Orthorhombic CuAgCdSiSe2Te2 from first principles

CuAgCdSiSe2Te2 was built from Cu2ZnSiSe2Te2 (Fmm2) by replacing 50% of the Cu by Ag in an ordered pattern, then replacing Zn by Cd, then rearranging the Ag and Cu atoms into a pattern of space group Ama2.

Method
VASP relaxed the cell in HSE06, with PBE PAW potentials (Si, Cu, Se, Ag, Cd, Te_GW), a 500 eV cutoff, Gaussian smearing of 0.02 eV, 25% exact exchange screened at 0.2 1/Å, and energies, forces and stresses corrected to twice the k-points along each axis by r2SCAN's change. A copy was also relaxed with r2SCAN (VASP).

Computing times, on virtual CPUs of a shared Intel Xeon server
Method | k-points | One run
HSE06 (VASP) | 2×2×2 | 6.3 min on 12 CPUs
r2SCAN (VASP) | 4×4×3 | 4.2 min on 12 CPUs
r2SCAN+D3(BJ) (VASP) | 4×4×3 | 6.9 min on 6 CPUs
HLE17 (VASP) | 4×4×3 | 21 min on 4 CPUs
B1WC (VASP) | 2×2×2 | 2.4 min on 16 CPUs
One run is the wall time to compute the 16-atom cell from scratch, at fixed geometry with those k-points, plus any analysis of its bands, orbitals and charges, which differs between methods. Semilocal runs correct the energies, forces and stresses of HSE06 (VASP) for a coarse k-mesh, and a single run's time leaves them out.

Spin-orbit coupling is left out of the properties listed below, though the crystal holds Te. The HSE06 k-mesh is coarse, which can put its gap about 0.05 eV off.

Properties
Method | Band gap (eV) | Formation energy (eV/atom) | Volume per atom (Å³) | Harmonic-mean electron mass (m_e)
HSE06 | 1.02 | −0.374 | 27.01 | n/a
r2SCAN | 0.51 | −0.315 | 26.74 | 0.101

In HSE06 the gap is direct in this ordered cell. Local-orbital PBEsol in the program GPAW disagrees on the band gap, giving 0.06 eV. WC in the program GPAW disagrees on the band gap, giving 0.07 eV.

Stability
At 0 K, the machine-learned potential PET-OMat-S+D3(BJ) finds a vibration that is very soft or unstable. In HSE06 another ordering, of space group C2, lies 7 meV/atom lower.

Structure
The crystal is orthorhombic (Ama2). Its primitive cell in extended XYZ format, in Å:
16
Lattice="0.0304 -4.3324 -5.9082 0.0304 -4.3324 5.9082 -8.441 -0.0592 0" pbc="T T T"
Si -4.191 -4.283 3.203
Si 0.031 -4.411 -2.705
Ag -6.316 -2.211 -0.117
Ag -2.095 -2.181 -0.117
Cu -2.065 -6.513 0.091
Cu -6.285 -6.543 0.091
Cd -4.19 -4.317 -2.738
Cd 0.031 -4.378 3.17
Se -6.045 -4.235 4.575
Se -1.822 -4.486 -1.333
Se -2.338 -4.209 4.575
Se -6.556 -4.519 -1.333
Te -4.204 -2.343 1.65
Te 0.047 -6.748 1.614
Te -4.177 -6.278 1.614
Te 0.014 -2.019 1.65